Relaxed structures: Mo3VS8

The amount of Br in Mo3VS8 was varied, by putting it in place of one S atom (site 2 of 4) in cells of 36 and 12 atoms. In each cell the atoms and the lattice relaxed.

Mo3VS8 (P-6m2), spin-polarized, relaxed in PBE+D3(BJ) (VASP):
{"group": "P-6m2", "cell": {"a": 3.146, "c": 23.883}, "sites": [["Mo", "1f", "2/3", "1/3", 0.5], ["Mo", "2h", "1/3", "2/3", 0.2477], ["S", "2h", "1/3", "2/3", 0.062], ["S", "2h", "1/3", "2/3", 0.4345], ["S", "2i", "2/3", "1/3", 0.1821], ["S", "2i", "2/3", "1/3", 0.3132], ["V", "1e", "2/3", "1/3", 0]]}

Br substituting for S (site 2 of 4) in Mo3VS8 (P-6m2), 4.17% Br, spin-polarized, relaxed in PBE+D3(BJ) (VASP):
{"group": "P31m", "cell": {"a": 5.456, "c": 24.059}, "sites": [["Br", "1a", 0, 0, 0.9334], ["Mo", "1a", 0, 0, 0.2487], ["Mo", "1a", 0, 0, 0.7497], ["Mo", "2b", "1/3", "2/3", 0.2486], ["Mo", "2b", "1/3", "2/3", 0.7495], ["Mo", "3c", 0, 0.3333, 0.499], ["S", "1a", 0, 0, 0.0621], ["S", "1a", 0, 0, 0.434], ["S", "1a", 0, 0, 0.564], ["S", "2b", "1/3", "2/3", 0.0656], ["S", "2b", "1/3", "2/3", 0.434], ["S", "2b", "1/3", "2/3", 0.564], ["S", "2b", "1/3", "2/3", 0.9428], ["S", "3c", 0, 0.333, 0.6846], ["S", "3c", 0, 0.3331, 0.1836], ["S", "3c", 0, 0.3334, 0.3136], ["S", "3c", 0, 0.3347, 0.8146], ["V", "3c", 0, 0.3419, 0.0043]]}

Br substituting for S (site 2 of 4) in Mo3VS8 (P-6m2), 12.5% Br, spin-polarized, relaxed in PBE+D3(BJ) (VASP):
12
Lattice="3.1608 0 0 -1.5804 2.7373 0 0 0 24.3" pbc="T T T"
Br 0 1.825 1.532
S 1.58 0.912 4.596
Mo 0 1.825 6.156
S 1.58 0.912 7.719
S 0 1.825 10.62
Mo 1.58 0.912 12.18
S 0 1.825 13.743
S 1.58 0.912 16.647
Mo 0 1.825 18.207
S 1.58 0.912 19.769
S 0 1.825 22.666
V 1.58 0.912 24.115
